Relaxed structures: CuTe2

One point defect at a time was put into CuTe2: Te-on-Cu antisite; Te vacancy; Cu-on-Te antisite. The perfect cell has 24 atoms. Its lattice was held, and the atoms relaxed.

CuTe2 (Pa-3), relaxed in PBE (VASP):
{"group": "Pa-3", "cell": {"a": 6.654}, "sites": [["Cu", "4a", 0, 0, 0], ["Te", "8c", 0.1225, 0.6225, 0.8775]]}

A neutral Te vacancy in CuTe2 (Pa-3), 24-atom cell, relaxed in PBE (VASP):
{"group": "R3", "cell": {"a": 9.41, "c": 23.049}, "sites": [["Cu", "3a", 0, 0, 0.5], ["Cu", "3a", 0, 0, 0.9991], ["Cu", "9b", 0.1665, 0.8295, 0.8315], ["Cu", "9b", 0.1751, 0.82, 0.3348], ["Te", "3a", 0, 0, 0.1845], ["Te", "3a", 0, 0, 0.6952], ["Te", "3a", 0, 0, 0.8171], ["Te", "9b", 0.0004, 0.7442, 0.9373], ["Te", "9b", 0.0046, 0.255, 0.0616], ["Te", "9b", 0.08, 0.4128, 0.233], ["Te", "9b", 0.0885, 0.6667, 0.0993]]}

A neutral Cu-on-Te antisite in CuTe2 (Pa-3), 24-atom cell, relaxed in PBE (VASP):
24
Lattice="6.6536 0 6.6536 0 6.6536 6.6536 -6.6536 0 6.6536" pbc="T T T"
Cu -0.032 3.157 3.388
Cu -3.289 0.125 3.53
Te -0.804 0.719 4.04
Te 2.455 0.883 5.774
Te 0.766 4.234 5.788
Te -3.999 0.801 5.921
Cu -0.026 0.045 6.499
Cu -6.456 0.099 6.555
Cu 3.361 3.322 6.699
Te -0.806 2.538 7.436
Te 0.81 5.78 9.034
Te 2.518 2.53 9.159
Te -4.208 2.476 9.297
Cu -0.064 3.288 9.935
Te -0.636 0.678 10.676
Te -2.55 4.154 10.844
Te 4.22 4.165 10.757
Te 0.741 4.093 12.406
Cu 3.283 3.276 13.233
Te -0.769 2.447 14.129
Te -2.342 5.825 14.202
Te 3.2 5.661 14.484
Cu 1.014 6.252 15.706
Cu -3.249 6.64 16.673
